Relaxed structures: LaRhP

Films of LaRhP with (110) faces were cut to different thicknesses. Each has the bulk's composition, and bare surfaces. The in-plane lattice was held at the bulk's, and all atoms relaxed.

LaRhP (I41md), relaxed in r2SCAN+SOC:
{"group": "I4_1md", "cell": {"a": 4.144, "c": 14.362}, "sites": [["La", "4a", 0, 0, 0.7497], ["P", "4a", 0, 0, 0.1703], ["Rh", "4a", 0, 0, 0.3374]]}

The (110) surface of LaRhP (I41md), 4.3 Å film, relaxed in r2SCAN:
9
Lattice="5.8603 0 0 -2.9301 7.1817 0 0 0 15.8986" pbc="T T F"
La 4.335 3.493 6.472
P 1.45 2.463 6.566
Rh 1.406 4.777 7.111
La 2.93 0.136 7.949
Rh 0 1.231 7.949
P 2.93 6.208 7.949
Rh -1.406 4.777 8.788
P 4.41 2.463 9.333
La 1.525 3.493 9.427

The (110) surface of LaRhP (I41md), 4.3 Å film, relaxed in PBEsol:
9
Lattice="5.798 0 0 -2.899 7.1097 0 0 0 15.8986" pbc="T T F"
La 4.273 3.46 6.482
P 1.442 2.443 6.592
Rh 1.329 4.734 7.112
La 2.899 0.151 7.949
Rh 0 1.213 7.949
P 2.899 6.113 7.949
Rh -1.329 4.734 8.787
P 4.356 2.443 9.307
La 1.525 3.46 9.417

The (110) surface of LaRhP (I41md), 4.3 Å film, relaxed in r2SCAN+SOC:
9
Lattice="5.8604 0 0 -2.9302 7.1812 0 0 0 15.8986" pbc="T T F"
La 4.336 3.494 6.472
P 1.452 2.461 6.565
Rh 1.41 4.776 7.106
La 2.93 0.137 7.949
Rh 0 1.232 7.949
P 2.93 6.208 7.949
Rh -1.41 4.776 8.793
P 4.409 2.461 9.333
La 1.524 3.494 9.426

The (110) surface of LaRhP (I41md), 5.8 Å film, relaxed in r2SCAN:
12
Lattice="5.8603 0 0 -2.9301 7.1817 0 0 0 17.3479" pbc="T T F"
P 1.421 2.459 6.638
La 4.349 3.582 6.605
Rh 1.586 4.738 6.727
La 2.945 0.05 7.882
Rh -0.066 1.238 7.96
P 2.952 6.096 7.951
P 4.417 2.506 9.397
Rh -1.531 4.829 9.388
La 1.48 3.641 9.466
Rh 3.051 1.148 10.621
P -0.045 6.05 10.71
La 2.884 7.173 10.743

The (110) surface of LaRhP (I41md), 5.8 Å film, relaxed in PBEsol:
12
Lattice="5.798 0 0 -2.899 7.1097 0 0 0 17.3479" pbc="T T F"
La 4.304 3.548 6.635
P 1.445 2.425 6.666
Rh 1.548 4.693 6.712
La 2.912 0.052 7.895
Rh -0.058 1.234 7.969
P 2.894 6.029 7.959
P 4.344 2.474 9.388
Rh -1.507 4.789 9.379
La 1.462 3.607 9.453
Rh 2.997 1.138 10.636
P -0.004 5.98 10.682
La 2.855 7.103 10.712

The (110) surface of LaRhP (I41md), 5.8 Å film, relaxed in r2SCAN+SOC:
12
Lattice="5.8604 0 0 -2.9302 7.1812 0 0 0 17.3479" pbc="T T F"
P 1.42 2.459 6.636
La 4.35 3.582 6.605
Rh 1.585 4.739 6.726
La 2.944 0.05 7.882
Rh -0.065 1.238 7.959
P 2.952 6.095 7.951
P 4.417 2.505 9.397
Rh -1.53 4.828 9.389
La 1.479 3.641 9.466
Rh 3.05 1.148 10.622
P -0.045 6.049 10.712
La 2.885 7.173 10.742

The (110) surface of LaRhP (I41md), 7.2 Å film, relaxed in r2SCAN:
15
Lattice="5.8603 0 0 -2.9301 7.1817 0 0 0 18.7972" pbc="T T F"
Rh 1.694 4.737 6.537
P 1.402 2.482 6.559
La 4.31 3.582 6.647
Rh -0.041 1.219 7.833
La 2.954 0.054 7.95
P 2.885 6.065 8.009
P 4.395 2.415 9.399
La 1.465 3.61 9.399
Rh -1.465 4.908 9.399
La 5.836 0.054 10.847
P 0.046 6.065 10.788
Rh 2.971 1.219 10.964
La -1.38 3.582 12.15
P 1.528 2.482 12.238
Rh 1.236 4.737 12.26

The (110) surface of LaRhP (I41md), 7.2 Å film, relaxed in PBEsol:
15
Lattice="5.798 0 0 -2.899 7.1097 0 0 0 18.7972" pbc="T T F"
P 1.399 2.451 6.586
Rh 1.661 4.697 6.563
La 4.26 3.552 6.677
Rh -0.048 1.205 7.846
La 2.918 0.054 7.962
P 2.832 6.003 8.042
P 4.349 2.394 9.399
La 1.45 3.565 9.399
Rh -1.45 4.85 9.399
La -0.019 0.054 10.835
P 0.067 6.003 10.755
Rh 2.947 1.205 10.951
La -1.361 3.552 12.12
P 1.5 2.451 12.211
Rh 1.238 4.697 12.234

The (110) surface of LaRhP (I41md), 7.2 Å film, relaxed in r2SCAN+SOC:
15
Lattice="5.8604 0 0 -2.9302 7.1812 0 0 0 18.7972" pbc="T T F"
Rh 1.692 4.737 6.538
P 1.404 2.482 6.56
La 4.313 3.58 6.647
Rh -0.04 1.219 7.834
La 2.955 0.054 7.95
P 2.887 6.064 8.008
P 4.395 2.415 9.399
La 1.465 3.61 9.399
Rh -1.465 4.907 9.399
La 5.836 0.054 10.848
P 0.043 6.064 10.789
Rh 2.97 1.219 10.964
P 1.526 2.482 12.238
La -1.383 3.58 12.151
Rh 1.238 4.737 12.26
